ZrNiSi (P4/nmm)

The starting structure is a calculated one from the Alexandria database (agm002382472).

Method
Our DFT code relaxed the cell in r2SCAN, with our DFT code's soft PAW datasets, plane waves to 500 eV, Gaussian smearing of 0.1 eV. A copy was also relaxed with PBEsol (our DFT code).

Computing times, on virtual CPUs of a shared AMD EPYC server
Method | k-points | One run
r2SCAN (our DFT code) | 9×9×6 | 32 s on 1 CPU
PBEsol (our DFT code) | 9×9×6 | 23 s on 1 CPU
rMS-RPBEl (VASP) | 9×9×6 | not given
SCAN (VASP) | 9×9×6 | not given
HSE06 (our DFT code) | 7×7×5 | 59 s on 2 CPUs
HISS+SOC (our DFT code) | 7×7×5 | 2.9 min on 8 CPUs
PBEsol+DMFT (w2dynamics) | 12×12×8 | not given
One run is the wall time to compute the 6-atom cell from scratch, at fixed geometry with those k-points, plus any analysis of its bands, orbitals and charges, which differs between methods. DMFT's k-points and times are for primitive cells, which can have fewer atoms, and one run covers its bands and all the iterations of its loop.

The properties listed below are for a state with no moment on Ni. The plasma energy is the unscreened one, from the bands' slopes on the Fermi surface, which was sampled on a fine grid of its own, and not on the k-mesh. It is not the plasmon's energy, which is shifted by transitions between bands. Among metals that have been measured, Drude fits to optical data mostly come within 10% of such values for simple and noble metals. They are up to about 40% lower for transition metals and their compounds, and lower still for strongly correlated ones. The mean over directions is a root mean square. The resistivity is only the part that phonons cause in a perfect, ordered crystal, by the Boltzmann equation with harmonic phonons and no thermal expansion. In tests, half of 74 compounds measured 1.1 to 2 times r2SCAN's value, or 1.2 to 2.1 times PBEsol's, in part from their defects. A quarter measured more, carbides often several times as much, and a few about a third less than was computed. The mean over directions is the inverse of the mean conductivity, and is near a polycrystal's value.

Structure
{"space_group": "P4/nmm (No. 129, origin choice 1)", "abc_angstrom": [3.766, 3.766, 6.38], "angles": [90, 90, 90], "sites": [["Si", "2c", 0, 0.5, 0.2242], ["Ni", "2a", 0, 0, 0], ["Zr", "2c", 0.5, 0, 0.332]]}

Properties
Formation energy (eV/atom): r2SCAN gives −0.905, PBEsol gives −0.945
Volume per atom (Å³): r2SCAN gives 15.08, PBEsol gives 14.81
Resistivity from phonons at 300 K (mean over directions), in μΩ cm: r2SCAN gives 26.9, PBEsol gives 24.7
Drude plasma energy (mean over directions), in eV: r2SCAN gives 3.10, PBEsol gives 3.12

It has no band gap in r2SCAN, and the states at the Fermi level are mainly Ni d and Zr d. It has none in HSE06 or HISS+SOC either. Dynamical mean-field theory (PBEsol+DMFT in w2dynamics; U = 8.5 eV and J = 0.93 eV on Ni d) describes the paramagnet at 600 K. Such results depend on U and J. The paramagnet is a Fermi liquid. It has a mass enhancement of 1.2 and no large unscreened d moment.

Stability
At 0 K, r2SCAN finds no imaginary vibration in a supercell of 192 atoms.